Relaxed structures: Ga3AlN4

One point defect at a time was put into Ga3AlN4: N vacancy (site 1 of 4); N vacancy (site 3 of 4). The perfect cell has 32 atoms. Its lattice was held, and the atoms relaxed.

A neutral N vacancy (site 1 of 4) in Ga3AlN4 (Pm), 32-atom cell, spin-polarized, relaxed in PBEsol (VASP):
31
Lattice="-5.1393 0 5.475 5.1428 0 5.4784 -5.1411 6.3281 -0.0017" pbc="T T T"
Al -0.028 0.003 0.914
N -3.272 3.14 0.916
Ga -2.578 1.582 1.842
N -0.622 1.582 1.79
Ga -2.6 4.738 1.824
Ga 0.01 1.582 3.637
N 1.968 1.582 3.593
N -3.137 1.582 3.688
Ga -5.141 4.729 3.663
N -3.195 4.741 3.657
N -0.6 0.001 4.612
Ga 2.564 0.016 4.557
N -5.772 3.15 4.595
Ga -2.555 3.171 4.593
N -0.6 3.163 4.612
Ga -7.696 6.321 4.592
N 1.871 0.024 6.395
Al -5.168 3.161 6.389
N -3.282 3.196 6.388
Al -0.025 3.172 6.41
N -8.423 6.296 6.386
Al -5.166 6.32 6.409
Ga -2.497 1.582 7.204
N -0.635 4.739 7.28
N -5.776 4.753 7.278
Ga -2.598 4.754 7.301
Ga 0.041 1.582 9.057
Ga -5.139 4.763 9.14
N -3.193 4.751 9.134
Ga -2.575 3.148 10.032
N -0.629 0.014 10.074

A neutral N vacancy (site 3 of 4) in Ga3AlN4 (Pm), 32-atom cell, spin-polarized, relaxed in PBEsol (VASP):
31
Lattice="-5.1393 0 5.475 5.1428 0 5.4784 -5.1411 6.3281 -0.0017" pbc="T T T"
Al -0.069 0 0.95
N -3.26 3.156 0.915
Ga -2.579 1.588 1.826
N -0.617 1.588 1.796
Ga -2.603 4.748 1.81
N -3.158 1.602 3.663
Ga 0.006 1.604 3.665
N 1.96 1.552 3.662
Ga -5.135 4.724 3.663
N -3.181 4.776 3.661
Ga -2.563 0 4.564
N -0.618 0 4.595
N -5.739 3.078 4.573
Ga -2.554 3.192 4.575
N -0.598 3.251 4.574
Ga 2.64 0 4.662
N -3.31 0 6.363
Al -0.035 0 6.394
Al -5.153 3.151 6.374
N -3.258 3.172 6.392
Al -0.012 3.177 6.376
N 1.847 0 6.463
N -0.649 1.593 7.22
N -5.79 4.735 7.219
Ga -2.601 1.58 7.287
Ga -2.577 4.74 7.303
N -0.615 4.74 7.272
Ga 0.027 1.448 9.075
N -3.156 4.726 9.14
Ga -5.114 4.88 9.074
Ga -2.552 3.136 10.052
